Relaxed structures: V5MnFe4

Films of V5MnFe4 with (110) faces were cut to different thicknesses. Each has the bulk's composition, and bare surfaces. The in-plane lattice was held at the bulk's, and all atoms relaxed.

The (110) surface of V5MnFe4 (P4/mmm), 4.0 Å film, spin-polarized, relaxed in PBEsol:
20
Lattice="14.182 0 0 0 4.0133 0 0 0 15.0077" pbc="T T F"
V 0 2.007 6.491
V 2.836 2.007 6.497
V 5.688 2.007 6.527
V 8.494 2.007 6.527
V 11.346 2.007 6.497
Fe 1.405 0 6.706
Fe 4.22 0 6.7
Mn 7.091 0 6.666
Fe 9.962 0 6.7
Fe 12.776 0 6.706
Fe 1.405 2.007 8.302
Fe 4.22 2.007 8.307
Mn 7.091 2.007 8.342
Fe 9.962 2.007 8.307
Fe 12.776 2.007 8.302
V 0 0 8.517
V 2.836 0 8.511
V 5.688 0 8.481
V 8.494 0 8.481
V 11.346 0 8.511

The (110) surface of V5MnFe4 (P4/mmm), 4.0 Å film, spin-polarized, relaxed in r2SCAN (doubtful):
20
Lattice="14.794 0 0 0 4.1758 0 0 0 15.0077" pbc="T T F"
V 0 2.088 6.441
V 2.925 2.088 6.437
V 5.859 2.088 6.422
V 8.935 2.088 6.422
V 11.869 2.088 6.437
Fe 1.471 0 6.645
Fe 4.42 0 6.641
Mn 7.397 0 6.566
Fe 10.374 0 6.641
Fe 13.323 0 6.645
Fe 1.471 2.088 8.362
Fe 4.42 2.088 8.367
Mn 7.397 2.088 8.442
Fe 10.374 2.088 8.367
Fe 13.323 2.088 8.362
V 0 0 8.567
V 2.925 0 8.571
V 5.859 0 8.586
V 8.935 0 8.586
V 11.869 0 8.571

The (110) surface of V5MnFe4 (P4/mmm), 6.0 Å film, spin-polarized, relaxed in PBEsol:
30
Lattice="14.182 0 0 0 4.0133 0 0 0 17.0155" pbc="T T F"
V 0 2.007 6.444
V 2.839 2.007 6.449
V 11.343 2.007 6.449
V 5.698 2.007 6.479
V 8.484 2.007 6.479
Mn 7.091 0 6.635
Fe 1.406 0 6.681
Fe 4.219 0 6.686
Fe 9.963 0 6.686
Fe 12.776 0 6.681
V 0 0 8.508
V 2.832 0 8.508
V 5.681 0 8.508
V 8.501 0 8.508
V 11.35 0 8.508
Fe 1.401 2.007 8.508
Fe 4.204 2.007 8.508
Mn 7.091 2.007 8.508
Fe 9.978 2.007 8.508
Fe 12.781 2.007 8.508
Fe 1.406 0 10.334
Fe 4.219 0 10.33
Fe 9.963 0 10.33
Fe 12.776 0 10.334
Mn 7.091 0 10.381
V 5.698 2.007 10.537
V 8.484 2.007 10.537
V 0 2.007 10.571
V 2.839 2.007 10.567
V 11.343 2.007 10.567

The (110) surface of V5MnFe4 (P4/mmm), 6.0 Å film, spin-polarized, relaxed in r2SCAN (doubtful):
30
Lattice="14.794 0 0 0 4.1758 0 0 0 17.0155" pbc="T T F"
Mn 7.397 0 6.424
V 0 2.088 6.445
V 5.86 2.088 6.406
V 8.934 2.088 6.406
Fe 1.477 0 6.522
Fe 4.422 0 6.519
Fe 10.372 0 6.519
Fe 13.317 0 6.522
V 2.934 2.088 6.451
V 11.86 2.088 6.451
V 0 0 8.508
V 2.935 0 8.508
V 5.875 0 8.508
V 8.919 0 8.508
V 11.859 0 8.508
Fe 1.469 2.088 8.508
Fe 4.436 2.088 8.508
Mn 7.397 2.088 8.508
Fe 10.358 2.088 8.508
Fe 13.325 2.088 8.508
Fe 1.477 0 10.493
Fe 4.422 0 10.496
Fe 10.372 0 10.496
Fe 13.317 0 10.493
Mn 7.397 0 10.591
V 0 2.088 10.571
V 2.934 2.088 10.564
V 5.86 2.088 10.61
V 8.934 2.088 10.61
V 11.86 2.088 10.564

The (110) surface of V5MnFe4 (P4/mmm), 8.0 Å film, spin-polarized, relaxed in PBEsol:
40
Lattice="14.182 0 0 0 4.0133 0 0 0 19.0232" pbc="T T F"
V 0 2.007 6.437
V 2.844 2.007 6.442
V 11.338 2.007 6.442
V 5.707 2.007 6.464
V 8.475 2.007 6.464
Mn 7.091 0 6.649
Fe 1.403 0 6.704
Fe 4.204 0 6.709
Fe 9.978 0 6.709
Fe 12.779 0 6.704
V 0 0 8.474
V 2.839 0 8.476
V 5.692 0 8.476
V 8.49 0 8.476
V 11.343 0 8.476
Fe 1.404 2.007 8.501
Fe 4.216 2.007 8.511
Mn 7.091 2.007 8.493
Fe 9.966 2.007 8.511
Fe 12.778 2.007 8.501
Fe 1.404 0 10.522
Fe 4.216 0 10.513
Mn 7.091 0 10.53
Fe 9.966 0 10.513
Fe 12.778 0 10.522
V 0 2.007 10.549
V 2.839 2.007 10.547
V 5.692 2.007 10.548
V 8.49 2.007 10.548
V 11.343 2.007 10.547
Fe 1.403 2.007 12.319
Fe 4.204 2.007 12.314
Fe 9.978 2.007 12.314
Fe 12.779 2.007 12.319
Mn 7.091 2.007 12.374
V 0 0 12.586
V 2.844 0 12.581
V 5.707 0 12.559
V 8.475 0 12.559
V 11.338 0 12.581

The (110) surface of V5MnFe4 (P4/mmm), 8.0 Å film, spin-polarized, relaxed in r2SCAN (doubtful):
40
Lattice="14.794 0 0 0 4.1758 0 0 0 19.0232" pbc="T T F"
V 5.858 2.088 6.345
V 8.936 2.088 6.345
Mn 7.397 0 6.394
V 0 2.088 6.396
V 2.922 2.088 6.403
V 11.872 2.088 6.403
Fe 1.463 0 6.483
Fe 4.412 0 6.49
Fe 10.382 0 6.49
Fe 13.331 0 6.483
Mn 7.397 2.088 8.431
V 0 0 8.468
V 2.934 0 8.474
V 5.88 0 8.467
V 8.914 0 8.467
V 11.86 0 8.474
Fe 1.471 2.088 8.453
Fe 4.433 2.088 8.452
Fe 10.361 2.088 8.452
Fe 13.323 2.088 8.453
V 2.934 2.088 10.55
V 11.86 2.088 10.55
Fe 1.471 0 10.571
Fe 4.433 0 10.571
Mn 7.397 0 10.593
Fe 10.361 0 10.571
Fe 13.323 0 10.571
V 0 2.088 10.555
V 5.88 2.088 10.556
V 8.914 2.088 10.556
Fe 1.463 2.088 12.541
Fe 4.412 2.088 12.533
Fe 10.382 2.088 12.533
Fe 13.331 2.088 12.541
V 0 0 12.627
V 2.922 0 12.62
V 11.872 0 12.62
Mn 7.397 2.088 12.629
V 5.858 0 12.679
V 8.936 0 12.679
